Crystal record: RbLi2O3 (Imm2)

RbLi2O3 was derived from RbO (Immm) by replacing 66.7% of the Rb by Li in an ordered pattern.

Method
The geometry is from r2SCAN (VASP, 520 eV cutoff) under symmetry constraints. Single-point runs followed with the hybrid DSH (VASP).

Computing times, on virtual CPUs of a shared Intel Xeon server
Method | k-points | One run
r2SCAN (VASP) | 6×6×6 | 3.5 min on 2 CPUs
mBJ (VASP) | 6×6×6 | 7.8 min on 1 CPU
DSH (VASP) | 3×3×3 | 8.8 min on 2 CPUs
One run is the wall time to compute the 12-atom cell from scratch, at fixed geometry with those k-points, plus any analysis of its bands, orbitals and charges, which differs between methods. One run of DSH (VASP) leaves out the run for its permittivity.

An atom moved by 1.0 Å as the cell relaxed, so its bonds may not be those that it was built with. The cell's proportions changed by 42% as it relaxed. A machine-learned potential finds that this structure, once disturbed, distorts and gains at least 71 meV per atom. DSH is the doubly screened hybrid on PBE, with full exact exchange at short range, a share 1/ε∞ at long range, and a range that follows from the valence electrons' density. By the cell's electronic permittivity in PBEsol, 1/ε∞ is 37.6%.

Structure
The crystal is orthorhombic (Imm2). Its primitive cell in extended XYZ format, in Å:
12
Lattice="0 -4.3764 0 0 0 5.77 -6.6659 -2.1882 2.885" pbc="T T T"
O 0 -2.951 5.665
O -1.527 -0.749 3.112
O -5.139 -2.937 5.997
O 0 -1.425 5.665
O -1.527 -3.627 3.112
O -5.139 -5.816 5.997
Li 0 0 1.889
Li -1.144 -2.188 4.224
Li -5.522 -4.376 7.109
Li 0 0 4.263
Rb -2.498 -2.188 6.778
Rb -4.168 -4.376 3.893

Properties
Method | Band gap (eV) | Formation energy (eV/atom) | Volume per atom (Å³) | Harmonic-mean electron mass (m_e)
r2SCAN | 2.75 | −1.317 | 14.03 | 0.886
DSH | 6.30 | n/a | n/a | n/a

In r2SCAN the gap is direct in this ordered cell; the valence edge is mainly O p. Local-orbital vdW-DF2 in the program SIESTA disagrees on the volume per atom, giving 15.20 Å³. The hybrid HSE06 in the program VASP has no result, as it relaxes the crystal to another structure. The machine-learned potential MACE-MPA-0 has no result, as it relaxes the crystal to another structure.

Stability
At 0 K, PBEsol in the program VASP finds it unstable, with imaginary vibration at the zone centre (down to 72i cm⁻¹).